Monoclinic YBiS2Se from first principles

This crystal was derived from Bi2S2Se (R-3m) by replacing 50% of the Bi by Y in an ordered pattern.

Method
The geometry is from r2SCAN+D3(BJ) (our DFT code, 500 eV cutoff) under symmetry constraints. Values from the hybrid HSE06+D3(BJ) (our DFT code) and rVV10 (our DFT code) follow a separate relaxation.

Computing times, on virtual CPUs of a shared AMD EPYC server
Method | k-points | One run
r2SCAN+D3(BJ) (our DFT code) | 6×4×3 | 57 s on 1 CPU
r2SCAN+D3(BJ) (VASP) | 6×4×3 | not given
rVV10 (our DFT code) | 6×4×3 | 46 s on 1 CPU
GLLB-SC (GPAW) | 6×4×3 | not given
MGGAC (VASP) | 6×4×3 | not given
HISS+SOC (our DFT code) | 4×2×2 | 3.1 min on 4 CPUs
HSE06+D3(BJ) (our DFT code) | 4×2×2 | 53 s on 1 CPU
One run is the wall time to compute the 10-atom cell from scratch, at fixed geometry with those k-points, plus any analysis of its bands, orbitals and charges, which differs between methods. Semilocal runs correct the energies, forces and stresses of HSE06+D3(BJ) (our DFT code) for a coarse k-mesh, and a single run's time leaves them out.

Spin-orbit coupling is left out of the properties listed below, though the crystal holds Bi. The formation energy's elemental references include the S8 molecule. HSE06+D3(BJ) (our DFT code): In tests on layered crystals, this functional made a layer's own lattice about 1% too small, and put the layers about 3% too close. The HSE06+D3(BJ) k-mesh is coarse, which can put its gap about 0.05 eV off.

Structure
data_YBiS2Se
_symmetry_space_group_name_H-M 'P2/m'
_symmetry_Int_Tables_number 10
_cell_length_a 7.064
_cell_length_b 4.05
_cell_length_c 9.676
_cell_angle_alpha 90
_cell_angle_beta 104.37
_cell_angle_gamma 90
loop_
_atom_site_label
_atom_site_fract_x
_atom_site_fract_y
_atom_site_fract_z
S1 0.2127 0 0.6625
S2 0.2737 0.5 0.3477
Se1 0 0 0
Se2 0.5 0.5 0
Y1 0.1031 0.5 0.8027
Bi1 0.4066 0 0.2134

Properties
Band gap (eV): r2SCAN+D3(BJ) gives 1.58, HSE06+D3(BJ) gives 1.81, rVV10 gives 1.20
Formation energy (eV/atom): r2SCAN+D3(BJ) gives −1.385, HSE06+D3(BJ) gives −1.384, rVV10 gives −1.241
Volume per atom (Å³): r2SCAN+D3(BJ) gives 26.82, HSE06+D3(BJ) gives 25.48, rVV10 gives 27.47
Bulk modulus (GPa): HSE06+D3(BJ) gives 42, rVV10 gives 36

In r2SCAN+D3(BJ) the gap is indirect; the valence edge is mainly S p; the conduction edge is mainly Bi p and Y d. GLLB-SC in the program GPAW disagrees on the band gap, giving 2.47 eV.

Stability
At 0 K, r2SCAN+D3(BJ) finds no imaginary vibration at the zone centre. Its r2SCAN+D3(BJ) energy of mixing from Bi2S2Se and Y2S2Se in the R-3m structure is +7 meV/atom.